Relaxed structures: HfWO5

In HfWO5, every Hf atom was replaced by Ti, Nb or Sn. Each began in the structure of HfWO5, and the atoms and the lattice relaxed within its symmetry.

TiWO5 (I4mm), held on the lattice of HfWO5, relaxed in PBEsol (VASP):
{"group": "I4mm", "cell": {"a": 5.279, "c": 9.633}, "sites": [["O", "2a", 0, 0, 0.9938], ["O", "8c", 0.2466, 0.2466, 0.7511], ["Ti", "2a", 0, 0, 0.1993], ["W", "2a", 0, 0, 0.8026]]}
